Relaxed structures: Ba2CaAg2S4

Films of Ba2CaAg2S4 with (010) faces were cut to different thicknesses. Each has the bulk's composition, and bare surfaces. Indices refer to the conventional cell of the ordered crystal (C2/m). The in-plane lattice was held at the bulk's, and all atoms relaxed.

Ba2CaAg2S4 (C2/m), relaxed in r2SCAN:
{"group": "C2/m", "cell": {"a": 15.346, "b": 4.102, "c": 7.546, "beta": 110.81}, "sites": [["Ag", "4i", 0.1805, 0.5, 0.9983], ["Ba", "4i", 0.1308, 0, 0.5662], ["Ca", "2a", 0, 0, 0], ["S", "4i", 0.0173, 0.5, 0.7486], ["S", "4i", 0.2064, 0, 0.2234]]}

The (010) surface of Ba2CaAg2S4 (C2/m), 4.0 Å film, relaxed in HSE06:
18
Lattice="14.5357 0.0193 0 -1.0985 7.441 0 0 0 15.0225" pbc="T T F"
S 0.382 2.08 5.455
S 13.055 5.38 5.455
Ba 11.987 2.552 5.721
Ba 1.45 4.908 5.721
Ag 2.571 1.849 6.444
Ag 10.866 5.612 6.444
S 9.374 3.48 7.066
S 4.063 3.98 7.066
Ca 0 0 7.154
Ca 6.719 3.73 7.869
S 11.88 0.27 7.956
S 1.557 7.191 7.956
Ag 4.147 1.882 8.578
Ag 9.29 5.579 8.578
Ba 9.267 1.198 9.302
Ba 4.17 6.263 9.302
S 6.337 1.65 9.567
S 7.101 5.81 9.567

The (010) surface of Ba2CaAg2S4 (C2/m), 4.0 Å film, relaxed in PBEsol:
18
Lattice="14.2813 0 0 -1.089 7.3334 0 0 0 15.0225" pbc="T T F"
S 0.37 2.055 5.422
S 12.822 5.278 5.422
Ba 11.742 2.464 5.672
Ba 1.45 4.87 5.672
Ag 2.454 1.888 6.525
Ag 10.738 5.446 6.525
Ca 0 0 7.123
S 9.228 3.415 7.106
S 3.964 3.918 7.106
S 11.649 0.251 7.917
Ca 6.596 3.667 7.899
S 1.543 7.082 7.917
Ag 4.142 1.779 8.497
Ag 9.05 5.554 8.497
Ba 9.135 1.203 9.351
Ba 4.057 6.13 9.351
S 6.226 1.612 9.6
S 6.966 5.722 9.6

The (010) surface of Ba2CaAg2S4 (C2/m), 4.0 Å film, relaxed in r2SCAN:
18
Lattice="14.4956 0.0159 0 -1.0972 7.4659 0 0 0 15.0225" pbc="T T F"
S 0.383 2.083 5.424
S 13.015 5.399 5.424
Ba 11.932 2.54 5.676
Ba 1.466 4.942 5.676
Ag 2.523 1.91 6.499
Ag 10.876 5.572 6.499
Ca 0 0 7.122
S 9.348 3.486 7.088
S 4.051 3.996 7.088
S 11.847 0.271 7.935
Ca 6.699 3.741 7.901
S 1.551 7.211 7.935
Ag 4.177 1.831 8.524
Ag 9.222 5.651 8.524
Ba 9.263 1.217 9.347
Ba 4.136 6.265 9.347
S 6.316 1.658 9.599
S 7.082 5.824 9.599

The (010) surface of Ba2CaAg2S4 (C2/m), 6.1 Å film, relaxed in HSE06:
27
Lattice="14.5357 0.0193 0 -1.0985 7.441 0 0 0 17.0449" pbc="T T F"
Ag 2.148 2.527 6.009
Ag 11.289 4.933 6.009
S 9.266 3.676 6.168
S 4.171 3.785 6.168
Ba 9.43 0.61 6.503
Ba 4.007 6.85 6.503
S -0.03 1.964 6.598
S 13.468 5.496 6.598
Ca 6.719 3.73 6.852
Ca 0 0 8.522
S 11.349 0.151 8.522
S 6.82 1.575 8.522
Ag 4.032 2.375 8.522
Ba 12.46 3.145 8.522
Ba 0.977 4.315 8.522
Ag 9.405 5.085 8.522
S 6.618 5.885 8.522
S 2.088 7.31 8.522
Ca 6.719 3.73 10.192
S -0.03 1.964 10.447
S 13.468 5.496 10.447
Ba 9.43 0.61 10.542
Ba 4.007 6.85 10.542
S 9.266 3.676 10.877
S 4.171 3.785 10.877
Ag 2.148 2.527 11.036
Ag 11.289 4.933 11.036

The (010) surface of Ba2CaAg2S4 (C2/m), 6.1 Å film, relaxed in PBEsol:
27
Lattice="14.2813 0 0 -1.089 7.3334 0 0 0 17.0449" pbc="T T F"
Ag 2.131 2.391 6.169
Ag 11.062 4.942 6.169
S 9.157 3.571 6.268
S 4.035 3.762 6.268
Ba 9.268 0.513 6.513
Ba 3.924 6.821 6.513
S -0.089 1.92 6.577
S 13.281 5.413 6.577
Ca 6.596 3.667 6.857
Ca 0 0 8.522
S 11.212 0.091 8.522
S 6.653 1.527 8.522
Ag 3.991 2.333 8.522
Ba 12.188 3.073 8.522
Ba 1.004 4.261 8.522
Ag 9.201 5.001 8.522
S 6.539 5.806 8.522
S 1.981 7.243 8.522
Ca 6.596 3.667 10.188
Ba 9.268 0.513 10.532
S -0.089 1.92 10.468
S 13.281 5.413 10.468
Ba 3.924 6.821 10.532
S 9.157 3.571 10.777
S 4.035 3.762 10.777
Ag 2.131 2.391 10.876
Ag 11.062 4.942 10.876

The (010) surface of Ba2CaAg2S4 (C2/m), 6.1 Å film, relaxed in r2SCAN:
27
Lattice="14.4956 0.0159 0 -1.0972 7.4659 0 0 0 17.0449" pbc="T T F"
Ag 2.189 2.515 6.113
Ag 11.21 4.966 6.113
S 9.249 3.623 6.182
S 4.149 3.858 6.182
Ba 9.43 0.544 6.485
Ba 3.968 6.938 6.485
S -0.014 1.959 6.585
S 13.412 5.523 6.585
Ca 6.699 3.741 6.862
Ca 0 0 8.522
S 11.366 0.136 8.522
S 6.739 1.574 8.522
Ag 3.97 2.382 8.522
Ba 12.418 3.123 8.522
Ba 0.98 4.359 8.522
Ag 9.428 5.1 8.522
S 6.66 5.908 8.522
S 2.032 7.346 8.522
Ca 6.699 3.741 10.183
S -0.014 1.959 10.46
S 13.412 5.523 10.46
Ba 9.43 0.544 10.56
Ba 3.968 6.938 10.56
Ag 2.189 2.515 10.932
S 9.249 3.623 10.863
S 4.149 3.858 10.863
Ag 11.21 4.966 10.932

The (010) surface of Ba2CaAg2S4 (C2/m), 8.1 Å film, relaxed in HSE06:
36
Lattice="14.5357 0.0193 0 -1.0985 7.441 0 0 0 19.0674" pbc="T T F"
Ag 2.127 2.423 5.926
Ag 11.311 5.038 5.926
S 9.351 3.669 6.013
S 4.087 3.791 6.013
Ba 9.387 0.628 6.688
Ca 6.719 3.73 6.659
Ba 4.051 6.832 6.688
S -0.034 1.968 6.758
S 13.471 5.492 6.758
S 6.753 1.616 8.257
Ag 4.164 2.343 8.29
Ag 9.273 5.118 8.29
S 6.684 5.844 8.257
Ba 12.262 3.193 8.411
Ba 1.175 4.267 8.411
Ca 0 0 8.54
S 11.471 0.115 8.683
S 1.966 7.345 8.683
S 9.783 3.634 10.385
S 3.654 3.826 10.385
Ca 6.719 3.73 10.527
Ba 8.992 0.556 10.656
Ba 4.445 6.904 10.656
Ag 2.554 1.388 10.777
S -0.035 2.114 10.81
S 13.472 5.346 10.81
Ag 10.883 6.073 10.777
S 6.752 1.762 12.309
S 6.685 5.698 12.309
Ca 0 0 12.409
Ba 11.868 3.121 12.38
Ba 1.569 4.339 12.38
S 11.904 0.08 13.055
Ag 4.592 1.308 13.141
Ag 8.845 6.153 13.141
S 1.533 7.38 13.055

The (010) surface of Ba2CaAg2S4 (C2/m), 8.1 Å film, relaxed in PBEsol:
36
Lattice="14.2813 0 0 -1.089 7.3334 0 0 0 19.0674" pbc="T T F"
Ag 2.133 2.285 6.119
S 9.203 3.604 6.108
S 3.99 3.73 6.108
Ag 11.059 5.049 6.119
Ba 9.252 0.574 6.691
Ca 6.596 3.667 6.721
Ba 3.94 6.76 6.691
S -0.072 1.917 6.759
S 13.264 5.417 6.759
S 6.622 1.567 8.3
Ag 4.093 2.272 8.331
Ag 9.099 5.062 8.331
S 6.57 5.767 8.3
Ba 12.042 3.141 8.436
Ba 1.151 4.192 8.436
Ca 0 0 8.57
S 11.298 0.098 8.699
S 1.894 7.236 8.699
S 9.58 3.569 10.369
S 3.613 3.765 10.369
Ca 6.596 3.667 10.497
Ba 8.836 0.526 10.631
Ba 4.357 6.808 10.631
Ag 2.503 1.395 10.736
Ag 10.689 5.939 10.736
S -0.026 2.1 10.768
S 13.218 5.233 10.768
Ca 0 0 12.346
S 6.668 1.75 12.308
S 6.524 5.583 12.308
Ba 11.626 3.093 12.377
Ba 1.567 4.24 12.377
Ag 4.463 1.382 12.948
Ag 8.73 5.952 12.948
S 11.675 0.063 12.959
S 1.518 7.271 12.959

The (010) surface of Ba2CaAg2S4 (C2/m), 8.1 Å film, relaxed in r2SCAN:
36
Lattice="14.4956 0.0159 0 -1.0972 7.4659 0 0 0 19.0674" pbc="T T F"
Ag 2.167 2.384 6.039
S 9.326 3.668 6.028
S 4.073 3.814 6.028
Ag 11.232 5.098 6.039
Ba 9.382 0.607 6.66
Ca 6.699 3.741 6.682
Ba 4.016 6.875 6.66
S -0.034 1.955 6.75
S 13.432 5.527 6.75
S 6.723 1.62 8.269
Ag 4.125 2.319 8.296
Ag 9.273 5.163 8.296
S 6.675 5.862 8.269
Ba 12.231 3.196 8.419
Ba 1.167 4.286 8.419
Ca 0 0 8.555
S 11.46 0.12 8.692
S 1.939 7.362 8.692
S 9.735 3.637 10.375
S 3.663 3.845 10.375
Ca 6.699 3.741 10.512
Ba 8.964 0.561 10.649
Ba 4.434 6.921 10.649
Ag 2.574 1.422 10.771
S -0.024 2.121 10.798
S 13.422 5.361 10.798
Ag 10.824 6.059 10.771
S 6.733 1.786 12.317
S 6.665 5.695 12.317
Ca 0 0 12.386
Ba 11.812 3.15 12.408
Ba 1.586 4.332 12.408
S 11.869 0.089 13.039
Ag 4.532 1.357 13.028
Ag 8.866 6.125 13.028
S 1.529 7.393 13.039
